Computed properties of Ba2GeSe2TeS (Pm)

This crystal was built from Ba2GeSe2Te2 (P21/m) by replacing 50% of the Te by S in an ordered pattern.

How was it computed?
We optimised the atoms and lattice with plane-wave r2SCAN in VASP, keeping the symmetry. We then ran the hybrid HSE06@PBE (GPAW) on the result.

Computing times, on virtual CPUs of a shared server
Method | k-points | One run
r2SCAN (VASP) | 4×4×3 | not given
r2SCAN (GPAW) | 4×4×3 | 6.5 min on 8 CPUs
GLLB-SC (GPAW) | 4×4×3 | 5.2 min on 6 CPUs
HSE06@PBE (GPAW) | 2×2×2 | 3.1 min on 4 CPUs
One run is the wall time to compute the 14-atom cell from scratch, at fixed geometry with those k-points, plus any analysis of its bands, orbitals and charges, which differs between methods.

A machine-learned potential finds that this structure, once disturbed, distorts and gains at least 5 meV per atom. Spin-orbit coupling is left out of the properties listed below, though the crystal holds Te. The formation energy's elemental references include the S8 molecule.

Where are the atoms?
data_Ba2GeSe2TeS
_symmetry_space_group_name_H-M 'Pm'
_symmetry_Int_Tables_number 6
_cell_length_a 7.248
_cell_length_b 7.237
_cell_length_c 9.192
_cell_angle_alpha 90
_cell_angle_beta 108.38
_cell_angle_gamma 90
loop_
_atom_site_label
_atom_site_fract_x
_atom_site_fract_y
_atom_site_fract_z
Ge1 0.204 0 0.2948
Ge2 0.7695 0.5 0.701
Se1 0.9999 0.2604 0.2356
Se2 0.9943 0.2528 0.7604
Te1 0.4047 0 0.1083
Te2 0.3717 0 0.5853
S1 0.6101 0.5 0.4512
S2 0.5886 0.5 0.8568
Ba1 0.7643 0 0.936
Ba2 0.7886 0 0.4543
Ba3 0.2278 0.5 0.5555
Ba4 0.2824 0.5 0.0648

What does the calculation predict?
Property | r2SCAN | HSE06@PBE
Band gap (eV) | 1.56 | 2.03
Formation energy (eV/atom) | −1.528 | n/a
Volume per atom (Å³) | 32.68 | n/a
Harmonic-mean hole mass (m_e) | 0.58 | n/a

In r2SCAN the gap is direct; the valence edge is mainly Se p, Te p and S p. Local-orbital PBEsol in the program SIESTA disagrees on the band gap, giving 0.89 eV. PBEsol in the program VASP disagrees on the band gap, giving 1.01 eV.

What is known of its stability?
At 0 K, the machine-learned potential MACE-MPA-0 finds it unstable, with imaginary vibration at the zone centre (down to 51i cm⁻¹).